Cubic V4GeSn3 from first principles

This crystal was modelled from Si4GeSn3 (P-43m; itself made from GeSi7 by substitution) by replacing Si by Pb, then replacing Pb by V.

How was it computed?
Our DFT code relaxed the cell in r2SCAN, with our DFT code's soft PAW datasets, plane waves to 500 eV, Gaussian smearing of 0.1 eV. A copy was also relaxed with the hybrid HSE06 (our DFT code).

Computing times, on virtual CPUs of a shared AMD EPYC server
Method | k-points | One run
r2SCAN (our DFT code) | 5×5×5 | 63 s on 1 CPU
r2SCAN+SOC (VASP) | 5×5×5 | not given
r2SCAN+rVV10 (our DFT code) | 5×5×5 | 40 s on 1 CPU
mBEEF (VASP) | 5×5×5 | not given
HSE06 (our DFT code) | 5×5×5 | 66 s on 8 CPUs
One run is the wall time to compute the 8-atom cell from scratch, at fixed geometry with those k-points, plus any analysis of its bands, orbitals and charges, which differs between methods.

A machine-learned potential finds that this structure, once disturbed, distorts and gains at least 994 meV per atom. r2SCAN tends to overstate a metal's moments. HSE06 tends to make a metal's bands too wide and its moments too large, so a GGA is often nearer to measurement. The density of states is a broadened average over interpolated bands, and can be 20% or more from the value at the Fermi level itself. Bulk V4GeSn3 was computed with parallel spins. At its relaxed geometry under PBEsol, the lower of two antiparallel starts ends about 95 meV per magnetic atom lower, so the moment, gap and stability given are not the ground state's. That test may not hold for r2SCAN, which finds much larger moments.

What does the calculation predict?
Method | Formation energy (eV/atom) | Spin moment per atom (μB) | Volume per atom (Å³) | Density of states at E_F (states/eV per atom)
r2SCAN | 1.086 | 1.45 | 29.07 | 1.96
HSE06 | 0.895 | 1.60 | 30.17 | 0.88

It has no band gap in r2SCAN, and the states at the Fermi level are mainly V d and Sn p. It has none in HSE06 either. PBEsol in our DFT code disagrees on the spin moment per atom, giving 0.53 μB. AM05 in the program Quantum ESPRESSO disagrees on the density of states at E_F, giving 2.76 states/eV per atom.

What is known of its stability?
At 0 K, r2SCAN finds it unstable in this magnetic order. In r2SCAN it is unstable against its elements.

Where are the atoms?
data_V4GeSn3
_symmetry_space_group_name_H-M 'P-43m'
_symmetry_Int_Tables_number 215
_cell_length_a 6.15
_cell_length_b 6.15
_cell_length_c 6.15
_cell_angle_alpha 90
_cell_angle_beta 90
_cell_angle_gamma 90
loop_
_atom_site_label
_atom_site_fract_x
_atom_site_fract_y
_atom_site_fract_z
V1 0.2284 0.2284 0.2284
Ge1 0 0 0
Sn1 0 0.5 0.5